Relaxed structures: RuS

Sheets with different numbers of (001) layers were taken from layered RuS, stacked as in the bulk. Each sheet stands free in vacuum, and its atoms and in-plane lattice relaxed.

RuS (P4/nmm), relaxed in r2SCAN+D3(BJ) (our DFT code):
{"group": "P4/nmm", "origin": 2, "cell": {"a": 3.868, "c": 4.767}, "sites": [["Ru", "2a", 0.25, 0.75, 0], ["S", "2c", 0.25, 0.25, 0.7441]]}

RuS (P4/nmm), relaxed in rVV10 (our DFT code):
{"group": "P4/nmm", "origin": 2, "cell": {"a": 3.929, "c": 4.849}, "sites": [["Ru", "2a", 0.25, 0.75, 0], ["S", "2c", 0.25, 0.25, 0.7422]]}

RuS (P4/nmm), relaxed in vdW-DF2 (VASP):
{"group": "P4/nmm", "origin": 2, "cell": {"a": 3.993, "c": 5.159}, "sites": [["Ru", "2a", 0.25, 0.75, 0], ["S", "2c", 0.25, 0.25, 0.7538]]}

RuS (P4/nmm), relaxed in r2SCAN+rVV10+SOC (our DFT code):
{"group": "P4/nmm", "origin": 2, "cell": {"a": 3.869, "c": 4.784}, "sites": [["Ru", "2a", 0.25, 0.75, 0], ["S", "2c", 0.25, 0.25, 0.7442]]}

A sheet of RuS (P4/nmm), 1 layer, relaxed in r2SCAN+D3(BJ) (our DFT code):
4
Lattice="3.8547 0 0 0 3.8547 0 0 0 15.4997" pbc="T T F"
S 0 1.927 6.512
Ru 0 0 7.75
Ru 1.927 1.927 7.75
S 1.927 0 8.988

A sheet of RuS (P4/nmm), 1 layer, relaxed in rVV10 (our DFT code):
4
Lattice="3.9136 0 0 0 3.9136 0 0 0 15.4997" pbc="T T F"
S 0 1.957 6.484
Ru 0 0 7.75
Ru 1.957 1.957 7.75
S 1.957 0 9.016

A sheet of RuS (P4/nmm), 1 layer, relaxed in vdW-DF2 (VASP):
4
Lattice="3.9819 0 0 0 3.9819 0 0 0 15.4997" pbc="T T F"
S 0 1.991 6.47
Ru 0 0 7.75
Ru 1.991 1.991 7.75
S 1.991 0 9.029

A sheet of RuS (P4/nmm), 1 layer, relaxed in r2SCAN+rVV10+SOC (our DFT code):
4
Lattice="3.8517 0 0 0 3.8517 0 0 0 15.4997" pbc="T T F"
S 0 1.926 6.509
Ru 0 0 7.75
Ru 1.926 1.926 7.75
S 1.926 0 8.991

A sheet of RuS (P4/nmm), 2 layers, relaxed in r2SCAN+D3(BJ) (our DFT code):
8
Lattice="3.8593 0 0 0 3.8593 0 0 0 20.3449" pbc="T T F"
S 0 1.93 6.5
Ru 0 0 7.736
Ru 1.93 1.93 7.736
S 1.93 0 8.963
S 0 1.93 11.382
Ru 0 0 12.609
Ru 1.93 1.93 12.609
S 1.93 0 13.845

A sheet of RuS (P4/nmm), 2 layers, relaxed in rVV10 (our DFT code):
8
Lattice="3.9198 0 0 0 3.9198 0 0 0 20.3449" pbc="T T F"
S 0 1.96 6.444
Ru 0 0 7.707
Ru 1.96 1.96 7.707
S 1.96 0 8.963
S 0 1.96 11.382
Ru 0 0 12.638
Ru 1.96 1.96 12.638
S 1.96 0 13.901

A sheet of RuS (P4/nmm), 2 layers, relaxed in vdW-DF2 (VASP):
8
Lattice="3.986 0 0 0 3.986 0 0 0 20.3449" pbc="T T F"
S 0 1.993 6.282
Ru 0 0 7.56
Ru 1.993 1.993 7.56
S 1.993 0 8.835
S 0 1.993 11.51
Ru 0 0 12.785
Ru 1.993 1.993 12.785
S 1.993 0 14.062

A sheet of RuS (P4/nmm), 2 layers, relaxed in r2SCAN+rVV10+SOC (our DFT code):
8
Lattice="3.8577 0 0 0 3.8577 0 0 0 20.3449" pbc="T T F"
S 0 1.929 6.499
Ru 0 0 7.738
Ru 1.929 1.929 7.738
S 1.929 0 8.969
S 0 1.929 11.376
Ru 0 0 12.607
Ru 1.929 1.929 12.607
S 1.929 0 13.846

A sheet of RuS (P4/nmm), 4 layers, relaxed in r2SCAN+D3(BJ) (our DFT code):
16
Lattice="3.8631 0 0 0 3.8631 0 0 0 30.0354" pbc="T T F"
S 0 1.932 6.569
Ru 0 0 7.803
Ru 1.932 1.932 7.803
S 1.932 0 9.026
S 0 1.932 11.403
Ru 0 0 12.627
Ru 1.932 1.932 12.627
S 1.932 0 13.849
S 0 1.932 16.186
Ru 0 0 17.409
Ru 1.932 1.932 17.409
S 1.932 0 18.632
S 0 1.932 21.009
Ru 0 0 22.232
Ru 1.932 1.932 22.232
S 1.932 0 23.466

A sheet of RuS (P4/nmm), 4 layers, relaxed in rVV10 (our DFT code):
16
Lattice="3.9245 0 0 0 3.9245 0 0 0 30.0354" pbc="T T F"
S 0 1.962 6.435
Ru 0 0 7.696
Ru 1.962 1.962 7.696
S 1.962 0 8.949
S 0 1.962 11.333
Ru 0 0 12.587
Ru 1.962 1.962 12.587
S 1.962 0 13.84
S 0 1.962 16.196
Ru 0 0 17.449
Ru 1.962 1.962 17.449
S 1.962 0 18.702
S 0 1.962 21.086
Ru 0 0 22.339
Ru 1.962 1.962 22.339
S 1.962 0 23.601

A sheet of RuS (P4/nmm), 4 layers, relaxed in vdW-DF2 (VASP):
16
Lattice="3.9883 0 0 0 3.9883 0 0 0 30.0354" pbc="T T F"
S 0 1.994 5.91
Ru 0 0 7.187
Ru 1.994 1.994 7.187
S 1.994 0 8.461
S 0 1.994 11.14
Ru 0 0 12.415
Ru 1.994 1.994 12.415
S 1.994 0 13.688
S 0 1.994 16.347
Ru 0 0 17.621
Ru 1.994 1.994 17.621
S 1.994 0 18.895
S 0 1.994 21.574
Ru 0 0 22.849
Ru 1.994 1.994 22.849
S 1.994 0 24.125

A sheet of RuS (P4/nmm), 4 layers, relaxed in r2SCAN+rVV10+SOC (our DFT code):
16
Lattice="3.863 0 0 0 3.863 0 0 0 30.0354" pbc="T T F"
S 0 1.931 6.56
Ru 0 0 7.797
Ru 1.931 1.931 7.797
S 1.931 0 9.024
S 0 1.931 11.394
Ru 0 0 12.621
Ru 1.931 1.931 12.621
S 1.931 0 13.848
S 0 1.931 16.187
Ru 0 0 17.414
Ru 1.931 1.931 17.414
S 1.931 0 18.642
S 0 1.931 21.011
Ru 0 0 22.238
Ru 1.931 1.931 22.238
S 1.931 0 23.475
